Relaxed structures: LiSrN

In LiSrN, every Sr atom was replaced by Ca or Ba. Each began in the structure of LiSrN, and the atoms and the lattice relaxed within its symmetry.

LiSrN (P42/mmc), relaxed in r2SCAN (VASP):
{"group": "P4_2/mmc", "cell": {"a": 3.923, "c": 7.052}, "sites": [["Li", "2a", 0, 0, 0], ["N", "2c", 0, 0.5, 0], ["Sr", "2f", 0.5, 0.5, 0.25]]}

LiSrN (P42/mmc), relaxed in PBEsol (VASP):
{"group": "P4_2/mmc", "cell": {"a": 3.896, "c": 6.988}, "sites": [["Li", "2a", 0, 0, 0], ["N", "2c", 0, 0.5, 0], ["Sr", "2f", 0.5, 0.5, 0.25]]}

LiSrN (P42/mmc), relaxed in r2SCAN+rVV10 (VASP):
{"group": "P4_2/mmc", "cell": {"a": 3.912, "c": 7.045}, "sites": [["Li", "2a", 0, 0, 0], ["N", "2c", 0, 0.5, 0], ["Sr", "2f", 0.5, 0.5, 0.25]]}

LiCaN (P42/mmc), relaxed in PBEsol (VASP):
{"group": "P4_2/mmc", "cell": {"a": 3.77, "c": 6.369}, "sites": [["Ca", "2f", 0.5, 0.5, 0.25], ["Li", "2a", 0, 0, 0], ["N", "2c", 0, 0.5, 0]]}

LiCaN (P42/mmc), relaxed in r2SCAN+rVV10 (VASP):
{"group": "P4_2/mmc", "cell": {"a": 3.789, "c": 6.412}, "sites": [["Ca", "2f", 0.5, 0.5, 0.25], ["Li", "2a", 0, 0, 0], ["N", "2c", 0, 0.5, 0]]}

LiBaN (P42/mmc), relaxed in PBEsol (VASP):
{"group": "P4_2/mmc", "cell": {"a": 3.986, "c": 7.531}, "sites": [["Ba", "2f", 0.5, 0.5, 0.25], ["Li", "2a", 0, 0, 0], ["N", "2c", 0, 0.5, 0]]}

LiBaN (P42/mmc), held on the lattice of LiSrN, relaxed in r2SCAN (VASP):
{"group": "P4_2/mmc", "cell": {"a": 3.923, "c": 7.052}, "sites": [["Ba", "2f", 0.5, 0.5, 0.25], ["Li", "2a", 0, 0, 0], ["N", "2c", 0, 0.5, 0]]}

LiBaN (P42/mmc), held on the lattice of LiSrN, relaxed in PBEsol (VASP):
{"group": "P4_2/mmc", "cell": {"a": 3.896, "c": 6.988}, "sites": [["Ba", "2f", 0.5, 0.5, 0.25], ["Li", "2a", 0, 0, 0], ["N", "2c", 0, 0.5, 0]]}
